Crystal record: CaVGeO5 (C2/c)

The starting structure is that of CaTiSiO5 (C2/c), with Ti replaced by V, and Si replaced by Ge.

Method
VASP relaxed the atoms and the lattice in PBE+U, with PBE PAW potentials (O, Ca_pv, V_pv, Ge_d), a 520 eV cutoff, Gaussian smearing of 0.05 eV, U = 3.25 eV on V d and 5×5×4 k-points along the computed cell's own vectors. r2SCAN was run once at that geometry, with no U, from the same starting spins. The spins are collinear and spin–orbit coupling is left out, so no moment has an orbital part. An atom's moment is the part within a sphere round it, so the atoms' moments needn't add up to the cell's. In a test, such moments on V to Ni lay typically 0.2 to 0.4 μB from measured ordered moments. In a test, a search of spin orders like the one below ended with antiparallel spins for three in four known antiferromagnets, and with parallel ones for seven in eight ferromagnets.

Computing times, on virtual CPUs of a shared server
Method | k-points | Work | Runs | Total CPU time
PBE+U (VASP) | 5×5×4 | 1 cell of 16 atoms, relaxed | 3 | 77 min
r2SCAN (VASP) | 5×5×4 | 1 cell of 16 atoms, fixed geometry | 1 | 55 min
A total includes any relaxation, mostly from another method's geometry, and further runs for band edges, spin states, other properties or references, whose cells and meshes can differ.

The PBE+U formation energy is against the pure elements, each relaxed by the same method but with no U on V. It includes the fitted corrections of Wang et al. (2021) that the Materials Project uses: −0.687 eV for each O and −1.700 eV for each V. In a test on known compounds, such values lay typically 0.05 eV per atom from measured enthalpies, and over 0.18 in one case of ten. It doesn't show whether the crystal is stable against other compounds.

Results
Property | Method and value
Net spin moment of the 16-atom cell | PBE+U gives 2.00 μB, r2SCAN gives 2.00 μB
Formation energy | PBE+U gives −2.680 eV/atom
Volume | PBE+U gives 12.35 Å³ per atom

In PBE+U the state given has parallel spins, and a gap at the computed k-points. Its spins started with sizes of 3 μB on V. The crystal was first relaxed from a start with parallel spins, and one other pattern of signs was then tried at that geometry. The first state is the one given. The other had antiparallel spins that cancel, and lay 3 meV per atom of V above it. So small a difference leaves the true order open. The relaxation kept the symmetry of the atoms and their starting spins. Any distortions of under 0.02 Å were then averaged out.

Structure
The crystal is monoclinic (C2/c). Its 16-atom cell in extended XYZ format, in Å:
16
Lattice="3.3808 -4.4763 0.0196 3.3808 4.4763 0.0196 -2.9148 0 6.5124" pbc="T T T"
O 1.195 -0.541 4.904
O 2.652 0.541 1.648
O -1.394 -0.488 5.983
O 3.784 -0.488 3.825
O 5.241 0.488 0.569
O 0.063 0.488 2.726
O 1.508 -1.866 2.59
O 3.796 -1.866 0.706
O 2.339 1.866 3.962
O 0.051 1.866 5.846
Ca 2.652 2.927 1.648
Ca 1.195 -2.927 4.904
V 1.923 0 3.276
V 3.381 0 0.02
Ge 1.195 2.847 4.904
Ge 2.652 -2.847 1.648

Spin moments in μB, in the same order of atoms:
PBE+U: −0.07 −0.07 0.00 0.00 0.00 0.00 0.00 0.00 0.00 0.00 0.00 0.00 1.02 1.02 0.01 0.01
r2SCAN: −0.09 −0.09 0.00 0.00 0.00 0.00 0.00 0.00 0.00 0.00 0.00 0.00 1.01 1.01 0.01 0.01